Relaxed structures: Ag3Sb

Shear strain was applied to Ag3Sb between [001] and [010]. The strain is the decrease of the right angle between them, in hundredths of a radian. Only the atoms relaxed in the strained cells.

Ag3Sb (Pmm2), relaxed in LDA (CP2K):
{"group": "Pmm2", "cell": {"a": 3.191, "b": 4.641, "c": 5.018}, "sites": [["Ag", "1b", 0, 0.5, 0.6466], ["Ag", "1c", 0.5, 0, 0.5042], ["Ag", "1d", 0.5, 0.5, 0.1701], ["Sb", "1a", 0, 0, 0.999]]}

Ag3Sb (Pmm2), +1.5% shear strain between [001] and [010], relaxed in r2SCAN (VASP):
{"group": "Pm", "cell": {"a": 4.708, "b": 3.242, "c": 5.163, "beta": 90.86}, "sites": [["Ag", "1a", 0.4998, 0, 0.3523], ["Ag", "1b", 0.5008, 0.5, 0.8246], ["Ag", "1b", 0.9993, 0.5, 0.4973], ["Sb", "1a", 0.0002, 0, 0.0057]]}

Ag3Sb (Pmm2), +1.5% shear strain between [001] and [010], relaxed in PBE (VASP):
{"group": "Pm", "cell": {"a": 4.788, "b": 3.254, "c": 5.17, "beta": 90.86}, "sites": [["Ag", "1a", 0.4998, 0, 0.3509], ["Ag", "1b", 0.5006, 0.5, 0.8295], ["Ag", "1b", 0.9994, 0.5, 0.4968], ["Sb", "1a", 0.0001, 0, 0.0028]]}

Ag3Sb (Pmm2), +1.5% shear strain between [001] and [010], relaxed in LDA (CP2K):
{"group": "Pm", "cell": {"a": 4.642, "b": 3.191, "c": 5.018, "beta": 90.86}, "sites": [["Ag", "1a", 0.4999, 0, 0.3535], ["Ag", "1b", 0.5006, 0.5, 0.8301], ["Ag", "1b", 0.9993, 0.5, 0.4957], ["Sb", "1a", 0.0002, 0, 0.0008]]}

Ag3Sb (Pmm2), +3% shear strain between [001] and [010], relaxed in r2SCAN (VASP):
{"group": "Pm", "cell": {"a": 4.708, "b": 3.242, "c": 5.163, "beta": 91.72}, "sites": [["Ag", "1a", 0.4995, 0, 0.3527], ["Ag", "1b", 0.5016, 0.5, 0.825], ["Ag", "1b", 0.9985, 0.5, 0.497], ["Sb", "1a", 0.0004, 0, 0.0053]]}

Ag3Sb (Pmm2), +3% shear strain between [001] and [010], relaxed in PBE (VASP):
{"group": "Pm", "cell": {"a": 4.788, "b": 3.254, "c": 5.171, "beta": 91.72}, "sites": [["Ag", "1a", 0.4997, 0, 0.3513], ["Ag", "1b", 0.5012, 0.5, 0.83], ["Ag", "1b", 0.9988, 0.5, 0.4964], ["Sb", "1a", 0.0003, 0, 0.0023]]}

Ag3Sb (Pmm2), +3% shear strain between [001] and [010], relaxed in LDA (CP2K):
{"group": "Pm", "cell": {"a": 4.642, "b": 3.191, "c": 5.018, "beta": 91.72}, "sites": [["Ag", "1a", 0.4998, 0, 0.3538], ["Ag", "1b", 0.5011, 0.5, 0.8305], ["Ag", "1b", 0.9987, 0.5, 0.4954], ["Sb", "1a", 0.0004, 0, 0.0003]]}

Ag3Sb (Pmm2), +4.5% shear strain between [001] and [010], relaxed in r2SCAN (VASP):
{"group": "Pm", "cell": {"a": 4.709, "b": 3.242, "c": 5.164, "beta": 92.58}, "sites": [["Ag", "1a", 0.4993, 0, 0.3533], ["Ag", "1b", 0.5023, 0.5, 0.8256], ["Ag", "1b", 0.9978, 0.5, 0.4965], ["Sb", "1a", 0.0007, 0, 0.0046]]}

Ag3Sb (Pmm2), +4.5% shear strain between [001] and [010], relaxed in PBE (VASP):
{"group": "Pm", "cell": {"a": 4.789, "b": 3.254, "c": 5.171, "beta": 92.58}, "sites": [["Ag", "1a", 0.4994, 0, 0.352], ["Ag", "1b", 0.5018, 0.5, 0.8306], ["Ag", "1b", 0.9982, 0.5, 0.4958], ["Sb", "1a", 0.0006, 0, 0.0015]]}

Ag3Sb (Pmm2), +4.5% shear strain between [001] and [010], relaxed in LDA (CP2K):
{"group": "Pm", "cell": {"a": 4.643, "b": 3.191, "c": 5.019, "beta": 92.58}, "sites": [["Ag", "1a", 0.4997, 0, 0.3545], ["Ag", "1b", 0.5016, 0.5, 0.8312], ["Ag", "1b", 0.998, 0.5, 0.4947], ["Sb", "1a", 0.0006, 0, 0.9996]]}
